Trigonal GaAl4N3As2 from first principles

This crystal was built from GaAl4P3As2 (R3m; itself made from AlP by substitution) by replacing P by N.

How was it computed?
r2SCAN: meta-GGA DFT (our DFT code), gave the structure
HSE06: hybrid DFT (our DFT code), relaxed for itself
PBEsol: plane-wave DFT (our DFT code), relaxed for itself

Computing times, on virtual CPUs of a shared Intel Xeon server
Method | k-points | One run
r2SCAN (our DFT code) | 9×9×9 | 3.7 min on 1 CPU
PBEsol (our DFT code) | 9×9×9 | 2.6 min on 1 CPU
LAK (VASP) | 9×9×9 | not given
MVS (VASP) | 9×9×9 | not given
HSE06 (our DFT code) | 9×9×9 | 1.8 min on 12 CPUs
One run is the wall time to compute the 10-atom cell from scratch, at fixed geometry with those k-points, plus any analysis of its bands, orbitals and charges, which differs between methods.

An atom moved by 1.4 Å as the cell relaxed, so its bonds may not be those that it was built with. The cell's proportions changed by 33% as it relaxed. A machine-learned potential finds that this structure, once disturbed, distorts and gains at least 25 meV per atom. HSE06 tends to make a metal's bands too wide and its moments too large, so a GGA is often nearer to measurement. The density of states is a broadened average over interpolated bands, and can be 20% or more from the value at the Fermi level itself.

Where are the atoms?
The crystal is trigonal (R3m). Its primitive cell in POSCAR format:
GaAl4N3As2
1.0
-3.1797 0 0
1.5899 -2.7537 0
1.5899 0.9179 17.3128
Al N Ga As
4 3 1 2
Direct
0.9521 0.976 0.9281
0.1888 0.5944 0.7831
0.4257 0.2129 0.6386
0.6632 0.8316 0.4949
0.2614 0.6307 0.8922
0.4984 0.2492 0.7476
0.736 0.868 0.604
0.7899 0.3949 0.1848
0.9375 0.4688 0.4063
0.047 0.0235 0.0705

What is known of its stability?
At 0 K, r2SCAN finds no imaginary vibration at the zone centre, though the machine-learned potential MACE-MPA-0 finds almost no stiffness against one strain.

What does the calculation predict?
Property | Method and value
Formation energy (eV/atom) | r2SCAN gives −0.797, HSE06 gives −0.730, PBEsol gives −0.726
Volume per atom (Å³) | r2SCAN gives 15.16, HSE06 gives 15.19, PBEsol gives 14.51
Density of states at E_F (states/eV per atom) | r2SCAN gives 0.13, HSE06 gives 0.12, PBEsol gives 0.26
Highest phonon at Γ (cm⁻¹) | r2SCAN gives 793

It has no band gap in r2SCAN, and the states at the Fermi level are mainly As p. It has none in HSE06 either.